Relaxed structures from a DFT study of Ga on As's site in As2Te3 (C2/m)

They can include metastable forms and reference structures, such as a clean host or a free molecule. Learned potentials proposed many of the starting structures, and made any amorphous part.

A periodic cell (19 As, 1 Ga and 30 Te atoms, charge -2), relaxed in HSE06:
50
Lattice="-0.8559 0 9.9521 7.3066 -10.0542 0.0239 7.3066 10.0542 0.0239" pbc="T T T"
Te 5.453 -1.95 0.229
Te 5.452 1.95 0.231
Te 5.306 -6.058 0.426
Te 5.299 6.059 0.426
Te 12.534 0 0.52
As 2.983 -1.921 1.311
As 2.984 1.913 1.316
As 10.099 -4.086 1.454
As 10.013 0.001 1.475
As 10.107 4.083 1.45
Te 7.541 -8.055 2.706
Te 7.37 -4.114 2.699
Te 7.304 0.001 2.731
Te 7.377 4.113 2.697
Te 7.541 8.051 2.702
Te 3.661 -4.103 3.314
Te 3.66 4.103 3.317
Te 10.754 -1.993 3.404
Te 3.709 -0.002 3.373
Te 10.757 1.994 3.404
As 1.239 -0.003 4.148
As 8.514 -6.077 4.191
As 8.283 -2.062 4.157
As 8.287 2.063 4.157
As 8.515 6.076 4.189
As 5.403 -2.311 5.819
As 5.388 2.313 5.807
As 5.39 -6.194 5.929
As 5.379 6.193 5.923
As 12.701 -0.003 5.951
Te 2.932 -2.093 6.535
Te 2.92 2.091 6.54
Te 10.184 -3.958 6.637
Te 10.201 0.002 6.606
Te 10.195 3.956 6.633
Te 6.279 0.011 6.951
Te 6.325 -4.204 7.392
Te 6.317 4.203 7.381
Te 6.341 -8.122 7.458
Te 6.339 8.112 7.456
Ga 3.792 -0.001 8.267
As 3.615 -4.104 8.591
As 3.606 4.101 8.597
As 10.762 -1.968 8.681
As 10.76 1.962 8.678
Te 8.39 -6.083 9.628
Te 8.264 -1.992 9.602
Te 1.175 -0.003 9.585
Te 8.262 1.994 9.597
Te 8.396 6.079 9.624

A periodic cell (19 As, 1 Ga and 30 Te atoms), relaxed in DD-RSH-CAM:
50
Lattice="-0.8559 0 9.9521 7.3066 -10.0542 0.0239 7.3066 10.0542 0.0239" pbc="T T T"
Te 5.349 -6.079 0.375
Te 5.351 6.08 0.379
Te 5.601 -2.243 0.473
Te 12.659 0 0.515
Te 5.6 2.241 0.475
As 3.01 -2.067 1.402
As 3.008 2.063 1.401
As 10.035 3.926 1.447
As 10.035 -3.926 1.452
As 10.096 0 1.475
Te 7.365 0 2.576
Te 7.494 -4.097 2.775
Te 7.492 4.096 2.776
Te 7.666 -8.037 2.861
Te 7.666 8.033 2.86
Te 3.823 -4.066 3.408
Te 3.837 -0.003 3.366
Te 3.824 4.065 3.409
Te 10.792 -1.978 3.461
Te 10.793 1.976 3.457
As 8.272 -1.989 4.162
As 8.273 1.99 4.162
As 1.379 -0.002 4.299
As 8.741 -6.22 4.514
As 8.74 6.215 4.512
As 4.897 -2.141 5.487
As 4.896 2.145 5.485
As 5.235 -6.094 5.73
As 5.234 6.09 5.731
As 12.715 -0.003 5.872
Te 2.475 -2.097 6.491
Te 2.475 2.094 6.49
Te 10.219 -0.002 6.605
Te 10.081 -3.938 6.666
Te 10.082 3.934 6.663
Te 6.145 -3.999 7.063
Te 5.731 0 7.067
Te 6.145 3.995 7.064
Te 6.306 -8.023 7.338
Te 6.308 8.018 7.336
As 3.543 -4.236 8.549
As 3.545 4.236 8.555
As 10.907 -1.941 8.662
As 10.907 1.937 8.66
Ga 4.147 -0.001 9.162
Te 1.53 -0.002 9.485
Te 8.351 -1.989 9.617
Te 8.35 1.983 9.617
Te 8.369 -6.003 9.696
Te 8.368 6 9.691

A periodic cell (19 As, 1 Ga and 30 Te atoms, charge -1, net moment 1 μB), relaxed in DD-RSH-CAM:
50
Lattice="-0.8559 0 9.9521 7.3066 -10.0542 0.0239 7.3066 10.0542 0.0239" pbc="T T T"
Te 5.425 -1.989 0.326
Te 5.424 1.99 0.327
Te 5.365 -6.051 0.356
Te 12.628 0.001 0.409
Te 5.363 6.051 0.357
As 10.149 -4.045 1.424
As 2.909 -1.982 1.398
As 10.114 0.001 1.424
As 2.909 1.977 1.397
As 10.152 4.044 1.426
Te 7.472 -4.074 2.742
Te 7.421 0 2.739
Te 7.475 4.072 2.743
Te 7.543 -8.028 2.754
Te 7.543 8.023 2.755
Te 3.711 4.046 3.35
Te 3.711 -4.048 3.35
Te 10.904 -2.015 3.392
Te 3.682 -0.001 3.394
Te 10.906 2.012 3.392
As 8.432 -2.026 4.203
As 1.21 -0.002 4.209
As 8.434 2.023 4.204
As 8.565 -6.057 4.265
As 8.566 6.054 4.267
As 5.301 2.103 5.747
As 5.302 -6.062 5.804
As 5.305 -2.1 5.751
As 12.568 -0.002 5.8
As 5.295 6.061 5.8
Te 10.121 -4.02 6.622
Te 2.835 -2.006 6.586
Te 10.09 0 6.594
Te 2.831 2.006 6.587
Te 10.127 4.019 6.62
Te 6.23 0.003 7.164
Te 6.262 -8.075 7.278
Te 6.288 -4.057 7.287
Te 6.286 4.058 7.282
Te 6.261 8.069 7.276
Ga 3.599 0 8.524
As 3.599 -4.046 8.583
As 10.842 -1.998 8.605
As 10.844 1.996 8.603
As 3.598 4.046 8.584
Te 8.376 -6.06 9.632
Te 8.327 -2.016 9.629
Te 8.328 2.015 9.629
Te 8.376 6.055 9.633
Te 1.054 -0.003 9.672

A periodic cell (19 As, 1 Ga and 30 Te atoms, charge -2), relaxed in DD-RSH-CAM:
50
Lattice="-0.8559 0 9.9521 7.3066 -10.0542 0.0239 7.3066 10.0542 0.0239" pbc="T T T"
Te 5.44 -1.971 0.323
Te 5.44 1.972 0.324
Te 5.336 -6.041 0.365
Te 12.621 0 0.437
Te 5.331 6.042 0.368
As 10.111 -4.072 1.418
As 2.927 -1.965 1.375
As 10.101 0.002 1.432
As 2.926 1.959 1.375
As 10.117 4.07 1.419
Te 7.548 -8.015 2.742
Te 7.546 8.009 2.74
Te 7.459 -4.086 2.767
Te 7.412 0 2.776
Te 7.464 4.083 2.765
Te 3.717 -4.058 3.332
Te 3.718 4.057 3.332
Te 10.895 -2.018 3.38
Te 3.674 -0.001 3.39
Te 10.896 2.015 3.379
As 8.433 -2.029 4.22
As 1.2 -0.003 4.191
As 8.436 2.028 4.219
As 8.58 -6.069 4.265
As 8.581 6.067 4.266
As 5.323 -6.083 5.827
As 5.338 -2.151 5.796
As 12.559 -0.005 5.795
As 5.333 2.158 5.791
As 5.31 6.078 5.822
Te 2.847 -2.035 6.55
Te 10.13 -4.014 6.625
Te 10.072 0 6.575
Te 2.844 2.035 6.552
Te 10.141 4.011 6.619
Te 6.277 0.005 7.116
Te 6.268 -8.1 7.273
Te 6.285 -4.1 7.324
Te 6.283 4.104 7.32
Te 6.264 8.09 7.271
Ga 3.651 0 8.453
As 3.596 -4.04 8.584
As 10.821 -1.999 8.626
As 10.825 1.997 8.623
As 3.592 4.038 8.588
Te 8.361 -6.078 9.626
Te 8.303 -2.015 9.628
Te 8.305 2.016 9.625
Te 8.362 6.074 9.626
Te 1.061 -0.002 9.661

A periodic cell (20 As and 30 Te atoms), relaxed in HSE06:
50
Lattice="-0.8559 0 9.9521 7.3066 -10.0542 0.0239 7.3066 10.0542 0.0239" pbc="T T T"
Te 5.313 -6.045 0.412
Te 5.346 -2.022 0.373
Te 5.345 2.024 0.373
Te 5.311 6.047 0.411
Te 12.6 0.002 0.456
As 2.855 -2.019 1.423
As 2.856 2.015 1.426
As 10.123 -4.014 1.47
As 10.094 0.001 1.473
As 10.125 4.013 1.469
Te 7.423 -8.06 2.729
Te 7.376 -4.045 2.702
Te 7.348 0 2.668
Te 7.374 4.045 2.695
Te 7.421 8.06 2.725
Te 3.548 -4.035 3.41
Te 10.798 -2.001 3.45
Te 3.59 -0.001 3.399
Te 10.795 2.003 3.45
Te 3.552 4.034 3.41
As 8.383 -6.043 4.196
As 8.312 -2.012 4.169
As 1.122 -0.002 4.183
As 8.309 2.013 4.167
As 8.377 6.04 4.191
As 5.272 -2.01 5.843
As 5.267 2.012 5.841
As 5.31 -6.051 5.882
As 12.634 0.001 5.935
As 5.303 6.053 5.878
Te 10.133 -4.002 6.648
Te 2.806 -2.021 6.621
Te 10.145 0.002 6.646
Te 2.802 2.022 6.622
Te 10.139 4.005 6.647
Te 6.271 -4.016 7.337
Te 6.262 0.002 7.316
Te 6.266 4.017 7.333
Te 6.279 -8.042 7.398
Te 6.277 8.04 7.396
As 3.529 -4.051 8.588
As 10.824 -1.994 8.645
As 3.542 0 8.586
As 10.825 1.993 8.643
As 3.524 4.05 8.588
Te 1.054 -0.001 9.632
Te 8.344 -6.028 9.664
Te 8.325 -2.01 9.66
Te 8.326 2.009 9.657
Te 8.347 6.027 9.66

A periodic cell (19 As, 1 Ga and 30 Te atoms, charge -2), relaxed in DD-RSH-CAM:
50
Lattice="-0.8559 0 9.9521 7.3066 -10.0542 0.0239 7.3066 10.0542 0.0239" pbc="T T T"
Te 5.473 -1.963 0.274
Te 5.471 1.964 0.276
Te 5.314 -6.069 0.424
Te 5.309 6.069 0.427
Te 12.551 0.002 0.532
As 2.969 -1.954 1.333
As 2.969 1.945 1.336
As 10.084 -4.061 1.453
As 10.007 0 1.483
As 10.091 4.06 1.454
Te 7.531 -8.053 2.692
Te 7.364 -4.131 2.686
Te 7.275 0 2.7
Te 7.368 4.13 2.682
Te 7.53 8.048 2.687
Te 3.668 -4.09 3.329
Te 3.668 4.09 3.33
Te 10.738 -2 3.432
Te 3.689 -0.001 3.378
Te 10.74 2 3.431
As 8.511 -6.095 4.212
As 8.242 -2.061 4.155
As 1.212 -0.003 4.155
As 8.245 2.063 4.153
As 8.511 6.094 4.209
As 5.389 -2.274 5.779
As 5.377 2.275 5.772
As 5.413 -6.171 5.914
As 5.402 6.167 5.908
As 12.732 -0.004 5.95
Te 2.909 -2.076 6.538
Te 2.897 2.074 6.541
Te 10.198 -3.968 6.624
Te 10.217 0.001 6.577
Te 10.208 3.97 6.619
Te 6.325 0.007 6.944
Te 6.343 -4.153 7.374
Te 6.338 4.155 7.366
Te 6.352 -8.1 7.465
Te 6.349 8.091 7.463
Ga 3.802 -0.001 8.309
As 3.623 -4.1 8.584
As 3.617 4.097 8.586
As 10.788 -1.961 8.669
As 10.789 1.957 8.664
Te 8.382 -6.066 9.615
Te 8.262 -1.992 9.601
Te 1.165 -0.003 9.598
Te 8.263 1.994 9.598
Te 8.384 6.06 9.612
